Crystal record: Zr6ZnBi2 (P-62m)

The starting structure is a calculated one, made by putting other elements into a structure from the Materials Project or the Crystallography Open Database and relaxing it with the learned potential PET-OMat.

How was it computed?
Structure relaxed by r2SCAN in our DFT code. Also run on that structure: the hybrid HSE06 (our DFT code). Relaxed separately: PBEsol (our DFT code) and the machine-learned potential PET-OMAD-S.

Computing times, on virtual CPUs of a shared AMD EPYC server
Method | k-points | One run
r2SCAN (our DFT code) | 5×5×9 | 71 s on 1 CPU
r2SCAN (VASP) | 5×5×9 | not given
PBEsol (our DFT code) | 5×5×9 | 45 s on 1 CPU
r2SCAN+SOC (our DFT code) | 5×5×9 | 97 s on 2 CPUs
HSE06 (our DFT code) | 5×5×9 | 88 s on 8 CPUs
HISS (our DFT code) | 5×5×9 | 85 s on 8 CPUs
PET-OMAD-S | n/a | under 1 s on 1 CPU
One run is the wall time to compute the 9-atom cell from scratch, at fixed geometry with those k-points, plus any analysis of its bands, orbitals and charges, which differs between methods.

HSE06 tends to make a metal's bands too wide and its moments too large, so a GGA is often nearer to measurement. The density of states is a broadened average over interpolated bands, and can be 20% or more from the value at the Fermi level itself.

Where are the atoms?
data_Zr6ZnBi2
_symmetry_space_group_name_H-M 'P-62m'
_symmetry_Int_Tables_number 189
_cell_length_a 7.783
_cell_length_b 7.783
_cell_length_c 3.903
_cell_angle_alpha 90
_cell_angle_beta 90
_cell_angle_gamma 120
loop_
_atom_site_label
_atom_site_fract_x
_atom_site_fract_y
_atom_site_fract_z
Zn1 0 0 0
Zr1 0 0.3966 0
Zr2 0 0.7613 0.5
Bi1 0.3333 0.6667 0.5

What does the calculation predict?
Property | r2SCAN | HSE06 | PBEsol | PET-OMAD-S
Formation energy (eV/atom) | −0.422 | n/a | −0.387 | −0.371
Volume per atom (Å³) | 22.75 | n/a | 22.05 | 22.07
Bulk modulus (GPa) | n/a | n/a | 111 | 97
Density of states at E_F (states/eV per atom) | 0.51 | 0.39 | 0.57 | n/a
Shear modulus (GPa) | n/a | n/a | 58 | 45
Debye temperature from elasticity (K) | n/a | n/a | 307 | 270
Highest phonon at Γ (cm⁻¹) | n/a | n/a | 253 | 250

It has no band gap in r2SCAN, and the states at the Fermi level are mainly Zr d. It has none in HSE06 or HISS either.

What is known of its stability?
At 0 K, PBEsol finds no imaginary vibration at the zone centre.